Computed properties of Sr5ZnO6 (C2/m)

This crystal was derived from Sr5CaO6 (C2/m) by replacing Ca by Zn.

r2SCAN: meta-GGA DFT (our DFT code), gave the structure
HSE06: hybrid DFT (our DFT code), at the r2SCAN geometry
PBEsol: plane-wave DFT (our DFT code), relaxed for itself
MACE-MPA-0: machine-learned potential, relaxed for itself

Computing times, on virtual CPUs of a shared AMD EPYC server
Method | k-points | One run
r2SCAN (our DFT code) | 5×5×5 | 59 s on 1 CPU
PBEsol (our DFT code) | 5×5×5 | 32 s on 1 CPU
r2SCAN+D3(BJ)-ATM (our DFT code) | 5×5×5 | 34 s on 1 CPU
PBEsol0 (VASP) | 3×3×3 | not given
HSE06 (our DFT code) | 3×3×3 | 39 s on 1 CPU
HSE06+BSE (VASP) | 5×5×4 | not given
MACE-MPA-0 | n/a | under 1 s on 1 CPU
One run is the wall time to compute the 12-atom cell from scratch, at fixed geometry with those k-points, plus any analysis of its bands, orbitals and charges, which differs between methods. The time of a method with +BSE in its name includes its semilocal bands and screening, but not the run whose gap it borrows.

A machine-learned potential finds that this structure, once disturbed, distorts and gains at least 25 meV per atom.

The crystal is monoclinic (C2/m). Its primitive cell in fractional coordinates:
a, b, c = 6.22, 6.22, 6.107 Å; α, β, γ = 98.64°, 98.64°, 121.09°
O 0.2881 0.2881 0.7066
O 0.7119 0.7119 0.2934
O 0.924 0.5927 0.7592
O 0.076 0.4073 0.2408
O 0.4073 0.076 0.2408
O 0.5927 0.924 0.7592
Zn 0.5 0.5 0.5
Sr 0 0 0
Sr 0.6632 0.3368 0
Sr 0.3368 0.6632 0
Sr 0.8295 0.1705 0.5
Sr 0.1705 0.8295 0.5

Sr has 6 O at 2.47 to 2.87 Å; Zn has 6 O at 2.07 to 2.59 Å.

Property | r2SCAN | HSE06 | PBEsol | MACE-MPA-0
Band gap (eV) | 3.28 | 4.24 | 2.65 | n/a
Formation energy (eV/atom) | −2.635 | n/a | −2.477 | −2.539
Volume per atom (Å³) | 16.06 | n/a | 15.74 | 16.51
Bulk modulus (GPa) | n/a | n/a | 85 | 72
Harmonic-mean electron mass (m_e) | 0.365 | n/a | 0.338 | n/a
Mean electronic permittivity | 3.76 | n/a | 4.16 | n/a
Shear modulus (GPa) | n/a | n/a | 47 | 45

In r2SCAN the gap is direct; the valence edge is mainly O p. Excitons were added by the Bethe-Salpeter equation (HSE06+BSE, in VASP), on PBEsol bands moved rigidly to the gap of HSE06. The equation's k-mesh and limited bands can put its refractive index 5% off, or 10% near the absorption edge. HSE06's gap is often 1 to 3 eV too narrow in a wide-gap crystal, and about 1 eV in a thin film, which puts the excitons too low by as much, and an index up to 15% too high. In HSE06+BSE, the mean refractive index at 589 nm is 2.08.

At 0 K, r2SCAN finds it unstable, with imaginary vibration at the zone centre (down to 115i cm⁻¹).